Relaxed structures: CoTe

In CoTe, a fraction x of the Co atoms was replaced by Fe. Every composition used one cell of 12 atoms with 6 of these sites, and the atoms and the lattice relaxed.

CoTe (P63/mmc), relaxed in SOGGA (VASP):
{"group": "P6_3/mmc", "cell": {"a": 3.834, "c": 5.166}, "sites": [["Co", "2a", 0, 0, 0], ["Te", "2c", "1/3", "2/3", 0.25]]}

FeCo5Te6 (R-3), relaxed in PBEsol (our DFT code):
{"group": "R-3", "cell": {"a": 6.655, "c": 15.644}, "sites": [["Co", "3b", 0, 0, 0.5], ["Co", "6c", 0, 0, 0.1686], ["Co", "6c", 0, 0, 0.3336], ["Fe", "3a", 0, 0, 0], ["Te", "18f", 0.0006, 0.3319, 0.083]]}

FeCo5Te6 (R-3), relaxed in HSE06 (our DFT code):
{"group": "R-3", "cell": {"a": 6.574, "c": 16.594}, "sites": [["Co", "3b", 0, 0, 0.5], ["Co", "6c", 0, 0, 0.1672], ["Co", "6c", 0, 0, 0.3335], ["Fe", "3a", 0, 0, 0], ["Te", "18f", 0.0009, 0.6653, 0.9169]]}

FeCoTe2 (P-3m1), relaxed in r2SCAN (our DFT code):
{"group": "P-3m1", "cell": {"a": 3.856, "c": 5.339}, "sites": [["Co", "1b", 0, 0, 0.5], ["Fe", "1a", 0, 0, 0], ["Te", "2d", "1/3", "2/3", 0.7532]]}

FeCoTe2 (P-3m1), relaxed in PBEsol (our DFT code):
{"group": "P-3m1", "cell": {"a": 3.826, "c": 5.244}, "sites": [["Co", "1b", 0, 0, 0.5], ["Fe", "1a", 0, 0, 0], ["Te", "2d", "1/3", "2/3", 0.7528]]}

FeCoTe2 (P-3m1), relaxed in SOGGA (VASP):
{"group": "P-3m1", "cell": {"a": 3.809, "c": 5.214}, "sites": [["Co", "1b", 0, 0, 0.5], ["Fe", "1a", 0, 0, 0], ["Te", "2d", "1/3", "2/3", 0.2474]]}

FeCoTe2 (P-3m1), relaxed in HSE06 (our DFT code):
{"group": "P-3m1", "cell": {"a": 3.806, "c": 5.602}, "sites": [["Co", "1b", 0, 0, 0.5], ["Fe", "1a", 0, 0, 0], ["Te", "2d", "1/3", "2/3", 0.2493]]}

FeCoTe2 (P-3m1), relaxed in LDA (CP2K):
{"group": "P-3m1", "cell": {"a": 3.831, "c": 5.252}, "sites": [["Co", "1b", 0, 0, 0.5], ["Fe", "1a", 0, 0, 0], ["Te", "2d", "1/3", "2/3", 0.247]]}

Fe5CoTe6 (R-3), spin-polarized, relaxed in PBEsol (our DFT code) (doubtful):
{"group": "R-3", "cell": {"a": 6.863, "c": 15.138}, "sites": [["Co", "3b", 0, 0, 0.5], ["Fe", "3a", 0, 0, 0], ["Fe", "6c", 0, 0, 0.1657], ["Fe", "6c", 0, 0, 0.3266], ["Te", "18f", 0.0023, 0.6742, 0.5851]]}

Fe5CoTe6 (R-3), spin-polarized, relaxed in HSE06 (our DFT code):
{"group": "R-3", "cell": {"a": 7.343, "c": 16.534}, "sites": [["Co", "3b", 0, 0, 0.5], ["Fe", "3a", 0, 0, 0], ["Fe", "6c", 0, 0, 0.1667], ["Fe", "6c", 0, 0, 0.333], ["Te", "18f", 0.0001, 0.667, 0.2483]]}
